Relaxed structures: In2MnZnF6

A uniaxial stress strained In2MnZnF6 along [110]. Positive strain is tensile. The atoms and the rest of the lattice relaxed, so that the only stress is the imposed one.

In2MnZnF6 (Fm-3m), spin-polarized, relaxed in PBEsol (VASP):
{"group": "Fm-3m", "cell": {"a": 8.318}, "sites": [["F", "24e", 0, 0, 0.2466], ["In", "8c", 0.25, 0.25, 0.25], ["Mn", "4b", 0, 0, 0.5], ["Zn", "4a", 0, 0, 0]]}

In2MnZnF6 (Fm-3m), spin-polarized, relaxed in PBEsol+U (Quantum ESPRESSO):
{"group": "Fm-3m", "cell": {"a": 8.341}, "sites": [["F", "24e", 0, 0, 0.2453], ["In", "8c", 0.25, 0.25, 0.25], ["Mn", "4b", 0, 0, 0.5], ["Zn", "4a", 0, 0, 0]]}

In2MnZnF6 (Fm-3m), -1% uniaxial strain along [110], spin-polarized, relaxed in PBEsol (VASP):
{"group": "Immm", "cell": {"a": 5.823, "b": 5.91, "c": 8.34}, "sites": [["F", "4i", 0, 0, 0.2467], ["F", "8n", 0.2478, 0.2455, 0], ["In", "4j", 0, 0.5, 0.2511], ["Mn", "2c", 0, 0, 0.5], ["Zn", "2a", 0, 0, 0]]}

In2MnZnF6 (Fm-3m), -1% uniaxial strain along [110], spin-polarized, relaxed in PBEsol+U (Quantum ESPRESSO):
{"group": "Immm", "cell": {"a": 5.839, "b": 5.929, "c": 8.36}, "sites": [["F", "4i", 0, 0, 0.2453], ["F", "8n", 0.2472, 0.2434, 0], ["In", "4j", 0, 0.5, 0.2523], ["Mn", "2c", 0, 0, 0.5], ["Zn", "2a", 0, 0, 0]]}

In2MnZnF6 (Fm-3m), -1% uniaxial strain along [110], spin-polarized, relaxed in r2SCAN (our DFT code):
{"group": "Immm", "cell": {"a": 5.843, "b": 5.931, "c": 8.367}, "sites": [["F", "4i", 0, 0, 0.2456], ["F", "8n", 0.2478, 0.2433, 0], ["In", "4j", 0, 0.5, 0.2524], ["Mn", "2c", 0, 0, 0.5], ["Zn", "2a", 0, 0, 0]]}

In2MnZnF6 (Fm-3m), -2% uniaxial strain along [110], spin-polarized, relaxed in PBEsol (VASP):
{"group": "Immm", "cell": {"a": 5.764, "b": 5.939, "c": 8.362}, "sites": [["F", "4i", 0, 0, 0.2467], ["F", "8n", 0.2488, 0.2444, 0], ["In", "4j", 0, 0.5, 0.2521], ["Mn", "2c", 0, 0, 0.5], ["Zn", "2a", 0, 0, 0]]}

In2MnZnF6 (Fm-3m), -2% uniaxial strain along [110], spin-polarized, relaxed in PBEsol+U (Quantum ESPRESSO):
{"group": "Immm", "cell": {"a": 5.78, "b": 5.963, "c": 8.378}, "sites": [["F", "4i", 0, 0, 0.2454], ["F", "8n", 0.2493, 0.2411, 0], ["In", "4j", 0, 0.5, 0.2551], ["Mn", "2c", 0, 0, 0.5], ["Zn", "2a", 0, 0, 0]]}

In2MnZnF6 (Fm-3m), -2% uniaxial strain along [110], spin-polarized, relaxed in r2SCAN (our DFT code):
{"group": "Immm", "cell": {"a": 5.784, "b": 5.963, "c": 8.388}, "sites": [["F", "4i", 0, 0, 0.2457], ["F", "8n", 0.2497, 0.2594, 0.5], ["In", "4j", 0, 0.5, 0.2552], ["Mn", "2c", 0, 0, 0.5], ["Zn", "2a", 0, 0, 0]]}

In2MnZnF6 (Fm-3m), -3% uniaxial strain along [110], spin-polarized, relaxed in PBEsol (VASP):
{"group": "Immm", "cell": {"a": 5.705, "b": 5.97, "c": 8.384}, "sites": [["F", "4i", 0, 0, 0.2468], ["F", "8n", 0.2499, 0.2434, 0], ["In", "4j", 0, 0.5, 0.2532], ["Mn", "2c", 0, 0, 0.5], ["Zn", "2a", 0, 0, 0]]}

In2MnZnF6 (Fm-3m), -3% uniaxial strain along [110], spin-polarized, relaxed in PBEsol+U (Quantum ESPRESSO):
{"group": "Immm", "cell": {"a": 5.721, "b": 5.995, "c": 8.398}, "sites": [["F", "4i", 0, 0, 0.2455], ["F", "8n", 0.2492, 0.2603, 0.5], ["In", "4j", 0, 0.5, 0.2569], ["Mn", "2c", 0, 0, 0.5], ["Zn", "2a", 0, 0, 0]]}

In2MnZnF6 (Fm-3m), -3% uniaxial strain along [110], spin-polarized, relaxed in r2SCAN (our DFT code):
{"group": "Immm", "cell": {"a": 5.725, "b": 5.992, "c": 8.411}, "sites": [["F", "4i", 0, 0, 0.2459], ["F", "8n", 0.2482, 0.2609, 0.5], ["In", "4j", 0, 0.5, 0.2568], ["Mn", "2c", 0, 0, 0.5], ["Zn", "2a", 0, 0, 0]]}

In2MnZnF6 (Fm-3m), -3% uniaxial strain along [110], other dimensions held, spin-polarized, relaxed in PBEsol (VASP):
{"group": "Immm", "cell": {"a": 5.705, "b": 5.882, "c": 8.318}, "sites": [["F", "4i", 0, 0, 0.2468], ["F", "8n", 0.2489, 0.2445, 0], ["In", "4j", 0, 0.5, 0.2517], ["Mn", "2c", 0, 0, 0.5], ["Zn", "2a", 0, 0, 0]]}

In2MnZnF6 (Fm-3m), -3% uniaxial strain along [110], other dimensions held, spin-polarized, relaxed in PBEsol+U (Quantum ESPRESSO):
{"group": "Immm", "cell": {"a": 5.721, "b": 5.898, "c": 8.341}, "sites": [["F", "4i", 0, 0, 0.2455], ["F", "8n", 0.2487, 0.242, 0], ["In", "4j", 0, 0.5, 0.2536], ["Mn", "2c", 0, 0, 0.5], ["Zn", "2a", 0, 0, 0]]}

In2MnZnF6 (Fm-3m), -3% uniaxial strain along [110], other dimensions held, spin-polarized, relaxed in r2SCAN (our DFT code):
{"group": "Immm", "cell": {"a": 5.725, "b": 5.902, "c": 8.346}, "sites": [["F", "4i", 0, 0, 0.2458], ["F", "8n", 0.2497, 0.2414, 0], ["In", "4j", 0, 0.5, 0.2538], ["Mn", "2c", 0, 0, 0.5], ["Zn", "2a", 0, 0, 0]]}
